AgSn3 (P-6m2)

This crystal was derived from AgAl3 (P-6m2; itself made from Al by substitution) by replacing Al by Sn.

How was it computed?
VASP relaxed the cell in PBE, with PBE PAW potentials (Ag, Sn_d), a 450 eV cutoff, Gaussian smearing of 0.1 eV. A copy was also relaxed with the machine-learned potential MACE-MPA-0.

Computing times, on virtual CPUs of a shared server
Method | k-points | One run
PBE (VASP) | 14×14×4 | not given
r2SCAN (GPAW) | 14×14×4 | 2.1 min on 4 CPUs
MACE-MPA-0 | n/a | under 1 s on 1 CPU
One run is the wall time to compute the 4-atom cell from scratch, at fixed geometry with those k-points, plus any analysis of its bands, orbitals and charges, which differs between methods.

The plasma energy is the unscreened one, from the bands' slopes on the Fermi surface, which was sampled on a fine grid of its own, and not on the k-mesh. It is not the plasmon's energy, which is shifted by transitions between bands. Among metals that have been measured, Drude fits to optical data mostly come within 10% of such values for simple and noble metals. They are up to about 40% lower for transition metals and their compounds, and lower still for strongly correlated ones. The mean over directions is a root mean square. The product ρλ of resistivity and mean free path follows from the Fermi surface alone, which was sampled on a fine grid of its own, and not on the k-mesh. It assumes one mean free path λ for all electrons, and gives neither ρ nor λ by itself. The smaller it is, the less resistivity a thin film's or wire's surfaces add. As a guide to real films it is rough: among metals that have been measured, fits to resistivity against thickness match it for some, and are larger for most, at times tenfold. The mean over directions is a harmonic one.

What does the calculation predict?
Property | PBE | MACE-MPA-0
Formation energy (eV/atom) | 0.061 | 0.069
Volume per atom (Å³) | 25.33 | 25.27
Drude plasma energy (mean over directions), in eV | 7.39 | n/a
Resistivity times mean free path, ρλ (mean over directions), in 10⁻¹⁶ Ω m² | 10.01 | n/a

It has no band gap in PBE, and the states at the Fermi level are mainly Sn p. LDA in the program GPAW disagrees on the volume per atom, giving 23.09 Å³.

What is known of its stability?
At 0 K, PBE finds no imaginary vibration at the zone centre, though MACE-MPA-0 finds it unstable, with imaginary vibration in a supercell of 64 atoms (down to 30i cm⁻¹). In PBE it is unstable against its elements.

Where are the atoms?
The crystal is hexagonal (P-6m2). Its primitive cell in fractional coordinates:
a, b, c = 3.372, 3.372, 10.291 Å; α, β, γ = 90°, 90°, 120°
Sn 0 0 0.7238
Sn 0.3333 0.6667 0
Sn 0 0 0.2762
Ag 0.6667 0.3333 0.5